Relaxed structures: RhNi3Si2

Films of RhNi3Si2 were cut with (010) or (110) faces. Each has the bulk's composition, and bare surfaces. Indices refer to the conventional cell of the ordered crystal (Pmc21). The in-plane lattice was held at the bulk's, and all atoms relaxed.

The (110) surface of RhNi3Si2 (Pmc21), 9.6 Å film, relaxed in r2SCAN:
36
Lattice="5.5561 0 0 0 7.7748 0 0 0 21.8145" pbc="T T F"
Si 3.967 4.058 6.622
Si 3.973 0.296 6.657
Ni 0.578 3.562 6.813
Ni 1.716 0.011 6.855
Rh 5.065 6.12 7.44
Ni 2.89 2.227 7.561
Rh 2.332 5.132 7.902
Ni 5.503 1.296 8.061
Ni 3.302 7.633 8.73
Ni 4.556 3.686 8.769
Si 1.213 3.242 8.916
Si 1.122 7.136 8.888
Si 3.915 5.666 9.647
Si 3.932 1.801 9.724
Ni 0.574 5.178 9.933
Ni 1.715 1.355 9.952
Ni 2.797 3.788 10.661
Rh 5.113 7.679 10.654
Ni 0.019 2.873 11.154
Rh 2.335 6.757 11.161
Ni 3.352 1.484 11.881
Ni 4.493 5.307 11.862
Si 1.154 4.86 12.09
Si 1.137 0.995 12.168
Si 3.991 3.419 12.898
Si 3.9 7.3 12.926
Ni 1.778 2.975 13.045
Ni 0.524 6.803 13.084
Ni 2.725 5.365 13.753
Rh 5.11 1.529 13.912
Ni 0.112 4.434 14.253
Rh 2.287 0.541 14.375
Ni 3.356 3.099 15.002
Ni 4.494 6.65 14.96
Si 1.189 2.603 15.192
Si 1.195 6.366 15.157

The (110) surface of RhNi3Si2 (Pmc21), 9.6 Å film, relaxed in PBEsol:
36
Lattice="5.4925 0 0 0 7.7873 0 0 0 21.8145" pbc="T T F"
Si 3.951 0.242 6.646
Si 3.905 4.012 6.613
Ni 0.6 3.553 6.805
Ni 1.679 7.764 6.843
Rh 5.021 6.066 7.436
Ni 2.832 2.184 7.552
Rh 2.302 5.18 7.863
Ni 5.448 1.325 8.03
Ni 3.281 7.635 8.727
Ni 4.486 3.685 8.768
Si 1.221 3.268 8.91
Si 1.091 7.163 8.884
Si 3.851 5.659 9.648
Si 3.902 1.79 9.723
Ni 1.684 1.364 9.949
Ni 0.579 5.192 9.927
Ni 2.762 3.771 10.68
Rh 5.052 7.669 10.667
Ni 0.016 2.901 11.134
Rh 2.306 6.79 11.148
Ni 3.325 1.48 11.887
Ni 4.43 5.308 11.866
Si 1.156 4.882 12.091
Si 1.105 1.012 12.167
Si 3.967 3.404 12.904
Si 3.837 7.296 12.93
Ni 1.74 2.987 13.047
Ni 0.534 6.824 13.088
Ni 2.702 5.347 13.785
Rh 5.048 1.492 13.952
Ni 0.086 4.488 14.262
Rh 2.275 0.606 14.378
Ni 3.346 3.119 15.009
Ni 4.425 6.695 14.972
Si 1.159 2.66 15.201
Si 1.205 6.43 15.168
